Relaxed structures: Cs3Au2I

The amount of Zn in Cs3Au2I was varied, by putting it in place of one Au atom in cells of 24 and 12 atoms. In each cell the atoms and the lattice relaxed.

Zn substituting for Au in Cs3Au2I (P4/mmm), 12.5% Zn, spin-polarized, relaxed in r2SCAN (VASP):
{"group": "I4mm", "cell": {"a": 8.958, "c": 26.008}, "sites": [["Au", "2a", 0, 0, 0.2031], ["Au", "2a", 0, 0, 0.6653], ["Au", "2a", 0, 0, 0.8336], ["Au", "4b", 0, 0.5, 0.172], ["Au", "4b", 0, 0.5, 0.3261], ["Cs", "8c", 0.2316, 0.2316, 0.7483], ["Cs", "8c", 0.2473, 0.2473, 0.9108], ["Cs", "8c", 0.2497, 0.2497, 0.59], ["I", "2a", 0, 0, 0.003], ["I", "2a", 0, 0, 0.4979], ["I", "4b", 0, 0.5, 0.0002], ["Zn", "2a", 0, 0, 0.3038]]}

Zn substituting for Au in Cs3Au2I (P4/mmm), 12.5% Zn, spin-polarized, relaxed in PBEsol (VASP):
{"group": "I4mm", "cell": {"a": 8.75, "c": 25.289}, "sites": [["Au", "2a", 0, 0, 0.2008], ["Au", "2a", 0, 0, 0.6656], ["Au", "2a", 0, 0, 0.8334], ["Au", "4b", 0, 0.5, 0.1751], ["Au", "4b", 0, 0.5, 0.3235], ["Cs", "8c", 0.2318, 0.2318, 0.7483], ["Cs", "8c", 0.2476, 0.2476, 0.9104], ["Cs", "8c", 0.2495, 0.2495, 0.0908], ["I", "2a", 0, 0, 0.002], ["I", "2a", 0, 0, 0.4985], ["I", "4b", 0, 0.5, 0.0003], ["Zn", "2a", 0, 0, 0.3041]]}

Zn substituting for Au in Cs3Au2I (P4/mmm), 25% Zn, spin-polarized, relaxed in r2SCAN (VASP):
12
Lattice="-4.5922 4.5922 0 -4.5922 -4.5922 0 4.5922 0 12.7206" pbc="T T T"
Zn -2.296 -2.296 1.368
Au -2.296 2.296 1.964
Cs -4.592 0 4.097
Cs 0 0 4.097
I -2.296 -2.296 6.291
I -2.296 2.296 6.473
Cs -4.592 0 8.669
Cs 0 0 8.669
Au -2.296 -2.296 10.702
Au -2.296 2.296 11.416
Cs -4.592 0 12.649
Cs 0 0 12.649

Zn substituting for Au in Cs3Au2I (P4/mmm), 25% Zn, spin-polarized, relaxed in PBEsol (VASP):
12
Lattice="-4.5142 4.5142 0 -4.5142 -4.5142 0 4.5142 0 12.1995" pbc="T T T"
Zn -2.257 -2.257 1.273
Au -2.257 2.257 1.516
Cs -4.514 0 3.901
Cs 0 0 3.901
I -2.257 -2.257 6.052
I -2.257 2.257 6.166
Cs -4.514 0 8.372
Cs 0 0 8.372
Au -2.257 -2.257 10.692
Au -2.257 2.257 10.85
Cs -4.514 0 12.151
Cs 0 0 12.151
